Relaxed structures: Rb2AgRhCl6

Films of Rb2AgRhCl6 with (110) faces were cut to different thicknesses. Each has the bulk's composition, and bare surfaces. The in-plane lattice was held at the bulk's, and all atoms relaxed.

The (110) surface of Rb2AgRhCl6 (Fm-3m), 7.0 Å film, relaxed in r2SCAN (VASP):
20
Lattice="7.0989 0 0 0 10.0394 0 0 0 19.8327" pbc="T T F"
Cl 1.877 0 6.549
Cl 5.222 0 6.549
Rh 3.549 0 8.138
Cl 3.549 2.409 8.142
Cl 3.549 7.631 8.142
Ag 3.549 5.02 8.205
Rb 0 2.211 8.252
Rb 0 7.828 8.252
Cl 1.936 0 9.944
Cl 5.163 0 9.944
Cl 1.613 5.02 9.889
Cl 5.486 5.02 9.889
Ag 0 0 11.627
Rb 3.549 2.809 11.58
Rb 3.549 7.231 11.58
Cl 0 2.611 11.69
Rh 0 5.02 11.695
Cl 0 7.428 11.69
Cl 1.672 5.02 13.283
Cl 5.427 5.02 13.283

The (110) surface of Rb2AgRhCl6 (Fm-3m), 7.0 Å film, relaxed in PBEsol (VASP):
20
Lattice="7.0024 0 0 0 9.9029 0 0 0 19.8327" pbc="T T F"
Cl 1.848 0 6.575
Cl 5.155 0 6.575
Rh 3.501 0 8.157
Cl 3.501 2.384 8.163
Cl 3.501 7.518 8.163
Rb 0 2.171 8.257
Ag 3.501 4.951 8.267
Rb 0 7.732 8.257
Cl 1.923 0 9.944
Cl 5.08 0 9.944
Cl 1.579 4.951 9.888
Cl 5.424 4.951 9.888
Ag 0 0 11.566
Rb 3.501 2.781 11.575
Rb 3.501 7.122 11.575
Cl 0 2.567 11.67
Rh 0 4.951 11.676
Cl 0 7.336 11.67
Cl 1.653 4.951 13.258
Cl 5.349 4.951 13.258

The (110) surface of Rb2AgRhCl6 (Fm-3m), 10.5 Å film, relaxed in r2SCAN (VASP):
30
Lattice="7.0989 0 0 0 10.0394 0 0 0 23.337" pbc="T T F"
Cl 1.88 0 6.454
Cl 5.219 0 6.454
Rh 3.549 0 8.052
Cl 3.549 2.426 8.071
Cl 3.549 7.613 8.071
Rb 0 2.19 8.16
Ag 3.549 5.02 8.241
Rb 0 7.849 8.16
Cl 1.89 0 9.812
Cl 5.208 0 9.812
Cl 1.634 5.02 9.964
Cl 5.465 5.02 9.964
Ag 0 0 11.668
Rb 3.549 2.455 11.668
Cl 0 2.658 11.668
Rh 0 5.02 11.668
Cl 0 7.381 11.668
Rb 3.549 7.584 11.668
Cl 1.634 5.02 13.373
Cl 5.465 5.02 13.373
Cl 1.89 0 13.525
Cl 5.208 0 13.525
Ag 3.549 5.02 15.096
Rb 0 2.19 15.177
Rb 0 7.849 15.177
Rh 3.549 0 15.285
Cl 3.549 2.426 15.266
Cl 3.549 7.613 15.266
Cl 1.88 0 16.883
Cl 5.219 0 16.883

The (110) surface of Rb2AgRhCl6 (Fm-3m), 10.5 Å film, relaxed in PBEsol (VASP):
30
Lattice="7.0024 0 0 0 9.9029 0 0 0 23.337" pbc="T T F"
Cl 1.85 0 6.516
Cl 5.152 0 6.516
Rh 3.501 0 8.107
Cl 3.501 2.399 8.111
Cl 3.501 7.504 8.111
Rb 0 2.152 8.193
Rb 0 7.751 8.193
Ag 3.501 4.951 8.311
Cl 1.864 0 9.844
Cl 5.138 0 9.844
Cl 1.606 4.951 9.973
Cl 5.396 4.951 9.973
Ag 0 0 11.668
Rb 3.501 2.423 11.668
Cl 0 2.612 11.668
Rh 0 4.951 11.668
Cl 0 7.291 11.668
Rb 3.501 7.48 11.668
Cl 1.606 4.951 13.364
Cl 5.396 4.951 13.364
Cl 1.864 0 13.493
Cl 5.138 0 13.493
Ag 3.501 4.951 15.026
Rb 0 2.152 15.144
Rb 0 7.751 15.144
Rh 3.501 0 15.23
Cl 3.501 2.399 15.226
Cl 3.501 7.504 15.226
Cl 1.85 0 16.821
Cl 5.152 0 16.821

The (110) surface of Rb2AgRhCl6 (Fm-3m), 14.0 Å film, relaxed in r2SCAN (VASP):
40
Lattice="7.0989 0 0 0 10.0394 0 0 0 26.8413" pbc="T T F"
Cl 1.881 0 6.457
Cl 5.218 0 6.457
Rh 3.549 0 8.055
Cl 3.549 2.421 8.072
Cl 3.549 7.618 8.072
Rb 0 2.196 8.159
Ag 3.549 5.02 8.19
Rb 0 7.844 8.159
Cl 1.89 0 9.82
Cl 5.209 0 9.82
Cl 1.631 5.02 9.901
Cl 5.468 5.02 9.901
Rb 3.549 2.487 11.634
Cl 0 2.655 11.625
Rh 0 5.02 11.615
Cl 0 7.385 11.625
Rb 3.549 7.552 11.634
Ag 0 0 11.677
Cl 1.677 5.02 13.281
Cl 5.421 5.02 13.281
Cl 1.872 0 13.56
Cl 5.227 0 13.56
Rh 3.549 0 15.226
Cl 3.549 2.365 15.216
Rb 0 2.532 15.208
Ag 3.549 5.02 15.165
Rb 0 7.507 15.208
Cl 3.549 7.674 15.216
Cl 1.919 0 16.94
Cl 5.18 0 16.94
Cl 1.659 5.02 17.021
Cl 5.44 5.02 17.021
Ag 0 0 18.651
Rb 3.549 2.824 18.682
Rb 3.549 7.216 18.682
Cl 0 2.599 18.77
Rh 0 5.02 18.787
Cl 0 7.441 18.77
Cl 1.669 5.02 20.384
Cl 5.43 5.02 20.384

The (110) surface of Rb2AgRhCl6 (Fm-3m), 14.0 Å film, relaxed in PBEsol (VASP):
40
Lattice="7.0024 0 0 0 9.9029 0 0 0 26.8413" pbc="T T F"
Cl 1.853 0 6.536
Cl 5.15 0 6.536
Rh 3.501 0 8.127
Cl 3.501 2.394 8.137
Cl 3.501 7.509 8.137
Rb 0 2.158 8.21
Rb 0 7.745 8.21
Ag 3.501 4.951 8.291
Cl 1.864 0 9.869
Cl 5.139 0 9.869
Cl 1.602 4.951 9.941
Cl 5.401 4.951 9.941
Cl 0 2.609 11.649
Rh 0 4.951 11.645
Cl 0 7.294 11.649
Ag 0 0 11.693
Rb 3.501 2.454 11.659
Rb 3.501 7.449 11.659
Cl 1.662 4.951 13.295
Cl 5.34 4.951 13.295
Cl 1.839 0 13.546
Cl 5.164 0 13.546
Ag 3.501 4.951 15.149
Rh 3.501 0 15.197
Cl 3.501 2.343 15.193
Rb 0 2.498 15.183
Rb 0 7.405 15.183
Cl 3.501 7.56 15.193
Cl 1.9 0 16.901
Cl 5.103 0 16.901
Cl 1.637 4.951 16.972
Cl 5.365 4.951 16.972
Ag 0 0 18.551
Rb 3.501 2.794 18.631
Rb 3.501 7.109 18.631
Cl 0 2.557 18.705
Rh 0 4.951 18.715
Cl 0 7.346 18.705
Cl 1.649 4.951 20.305
Cl 5.354 4.951 20.305
